Relaxed structures: V2TaNbO8

Biaxial strain was applied to V2TaNbO8 in the (100) plane. Positive strain is tensile. Indices refer to the conventional cell of the ordered crystal (C2/m). The atoms and the rest of the lattice relaxed, so that the only stress is the imposed one.

V2TaNbO8 (C2/m), -3% biaxial strain in the (100) plane, spin-polarized, relaxed in LDA (VASP):
{"group": "C2/m", "cell": {"a": 9.626, "b": 5.7, "c": 4.504, "beta": 90.88}, "sites": [["Nb", "2c", 0, 0, 0.5], ["O", "4i", 0.1586, 0, 0.787], ["O", "4i", 0.1586, 0.5, 0.786], ["O", "8j", 0.0972, 0.251, 0.2732], ["Ta", "2d", 0, 0.5, 0.5], ["V", "4e", 0.25, 0.25, 0]]}

V2TaNbO8 (C2/m), -1.5% biaxial strain in the (100) plane, spin-polarized, relaxed in LDA (VASP):
{"group": "C2/m", "cell": {"a": 9.466, "b": 5.788, "c": 4.573, "beta": 90.82}, "sites": [["Nb", "2c", 0, 0, 0.5], ["O", "4i", 0.1552, 0, 0.7961], ["O", "4i", 0.1553, 0.5, 0.7951], ["O", "8j", 0.0997, 0.2511, 0.2845], ["Ta", "2d", 0, 0.5, 0.5], ["V", "4e", 0.25, 0.25, 0]]}

V2TaNbO8 (C2/m), +1.5% biaxial strain in the (100) plane, spin-polarized, relaxed in LDA (VASP):
{"group": "C2/m", "cell": {"a": 9.1, "b": 5.964, "c": 4.713, "beta": 90.73}, "sites": [["Nb", "2c", 0, 0, 0.5], ["O", "4i", 0.1492, 0, 0.8105], ["O", "4i", 0.1496, 0.5, 0.8094], ["O", "8j", 0.1045, 0.2514, 0.3041], ["Ta", "2d", 0, 0.5, 0.5], ["V", "4e", 0.25, 0.25, 0]]}

V2TaNbO8 (C2/m), +3% biaxial strain in the (100) plane, spin-polarized, relaxed in LDA (VASP):
{"group": "C2/m", "cell": {"a": 8.907, "b": 6.052, "c": 4.782, "beta": 90.76}, "sites": [["Nb", "2c", 0, 0, 0.5], ["O", "4i", 0.1475, 0, 0.8149], ["O", "4i", 0.1481, 0.5, 0.8137], ["O", "8j", 0.1062, 0.2515, 0.3108], ["Ta", "2d", 0, 0.5, 0.5], ["V", "4e", 0.25, 0.25, 0]]}

V2TaNbO8 (C2/m), +3% biaxial strain in the (100) plane, other dimensions held, spin-polarized, relaxed in LDA (VASP):
{"group": "C2/m", "cell": {"a": 9.288, "b": 6.052, "c": 4.782, "beta": 90.79}, "sites": [["Nb", "2c", 0, 0, 0.5], ["O", "4i", 0.1507, 0, 0.8073], ["O", "4i", 0.1509, 0.5, 0.806], ["O", "8j", 0.1011, 0.2515, 0.305], ["Ta", "2d", 0, 0.5, 0.5], ["V", "4e", 0.25, 0.25, 0]]}
